Relaxed structures: PbZnSe2

In PbZnSe2 at 2 GPa, every Zn atom was replaced by Mg or Cd. Each began in the structure of PbZnSe2, and the atoms and the lattice relaxed at 2 GPa within its symmetry.

PbZnSe2 (P3m1), at 2 GPa, relaxed in r2SCAN (VASP):
{"group": "P3m1", "cell": {"a": 4.014, "c": 8.139}, "sites": [["Pb", "1c", "2/3", "1/3", 0.4888], ["Se", "1a", 0, 0, 0.6838], ["Se", "1c", "2/3", "1/3", 0.0798], ["Zn", "1a", 0, 0, 0.9955]]}

PbZnSe2 (P3m1), at 2 GPa, relaxed in LDA (GPAW):
{"group": "P3m1", "cell": {"a": 3.928, "c": 7.964}, "sites": [["Pb", "1c", "2/3", "1/3", 0.4857], ["Se", "1a", 0, 0, 0.6857], ["Se", "1c", "2/3", "1/3", 0.082], ["Zn", "1a", 0, 0, 0.9946]]}

PbZnSe2 (P3m1), at 2 GPa, relaxed in LAK (VASP):
{"group": "P3m1", "cell": {"a": 4.088, "c": 8.246}, "sites": [["Pb", "1c", "2/3", "1/3", 0.491], ["Se", "1a", 0, 0, 0.6831], ["Se", "1c", "2/3", "1/3", 0.0786], ["Zn", "1a", 0, 0, 0.9953]]}

PbZnSe2 (P3m1), at 2 GPa, relaxed in PBEsol (CP2K):
{"group": "P3m1", "cell": {"a": 4.006, "c": 8.134}, "sites": [["Pb", "1c", "2/3", "1/3", 0.4858], ["Se", "1a", 0, 0, 0.6862], ["Se", "1c", "2/3", "1/3", 0.0815], ["Zn", "1a", 0, 0, 0.9945]]}

PbMgSe2 (P3m1), at 2 GPa, relaxed in r2SCAN (VASP):
{"group": "P3m1", "cell": {"a": 4.184, "c": 8.037}, "sites": [["Mg", "1a", 0, 0, 0.9976], ["Pb", "1c", "2/3", "1/3", 0.4871], ["Se", "1a", 0, 0, 0.673], ["Se", "1c", "2/3", "1/3", 0.0903]]}

PbMgSe2 (P3m1), at 2 GPa, relaxed in PBE (VASP):
{"group": "P3m1", "cell": {"a": 4.236, "c": 8.031}, "sites": [["Mg", "1a", 0, 0, 0.9981], ["Pb", "1c", "2/3", "1/3", 0.487], ["Se", "1a", 0, 0, 0.6715], ["Se", "1c", "2/3", "1/3", 0.0914]]}

PbMgSe2 (P3m1), at 2 GPa, relaxed in LDA (GPAW):
{"group": "P3m1", "cell": {"a": 4.114, "c": 7.901}, "sites": [["Mg", "1a", 0, 0, 0.9971], ["Pb", "1c", "2/3", "1/3", 0.4847], ["Se", "1a", 0, 0, 0.6721], ["Se", "1c", "2/3", "1/3", 0.0941]]}

PbMgSe2 (P3m1), at 2 GPa, relaxed in LAK (VASP):
{"group": "P3m1", "cell": {"a": 4.23, "c": 8.134}, "sites": [["Mg", "1a", 0, 0, 0.998], ["Pb", "1c", "2/3", "1/3", 0.4892], ["Se", "1a", 0, 0, 0.6748], ["Se", "1c", "2/3", "1/3", 0.0859]]}

PbCdSe2 (P3m1), at 2 GPa, relaxed in r2SCAN (VASP):
{"group": "P3m1", "cell": {"a": 4.272, "c": 8.122}, "sites": [["Cd", "1a", 0, 0, 0.9945], ["Pb", "1c", "2/3", "1/3", 0.4881], ["Se", "1a", 0, 0, 0.6646], ["Se", "1c", "2/3", "1/3", 0.1007]]}

PbCdSe2 (P3m1), at 2 GPa, relaxed in PBE (VASP):
{"group": "P3m1", "cell": {"a": 4.33, "c": 8.109}, "sites": [["Cd", "1a", 0, 0, 0.9957], ["Pb", "1c", "2/3", "1/3", 0.4884], ["Se", "1a", 0, 0, 0.6628], ["Se", "1c", "2/3", "1/3", 0.1011]]}

PbCdSe2 (P3m1), at 2 GPa, relaxed in LDA (GPAW):
{"group": "P3m1", "cell": {"a": 4.169, "c": 7.974}, "sites": [["Cd", "1a", 0, 0, 0.9937], ["Pb", "1c", "2/3", "1/3", 0.486], ["Se", "1a", 0, 0, 0.6668], ["Se", "1c", "2/3", "1/3", 0.1015]]}

PbCdSe2 (P3m1), at 2 GPa, relaxed in LAK (VASP):
{"group": "P3m1", "cell": {"a": 4.36, "c": 8.212}, "sites": [["Cd", "1a", 0, 0, 0.9962], ["Pb", "1c", "2/3", "1/3", 0.4896], ["Se", "1a", 0, 0, 0.6634], ["Se", "1c", "2/3", "1/3", 0.0988]]}

PbCdSe2 (P3m1), at 2 GPa, relaxed in PBEsol (CP2K):
{"group": "P3m1", "cell": {"a": 4.252, "c": 8.149}, "sites": [["Cd", "1a", 0, 0, 0.9939], ["Pb", "1c", "2/3", "1/3", 0.486], ["Se", "1a", 0, 0, 0.6675], ["Se", "1c", "2/3", "1/3", 0.1006]]}
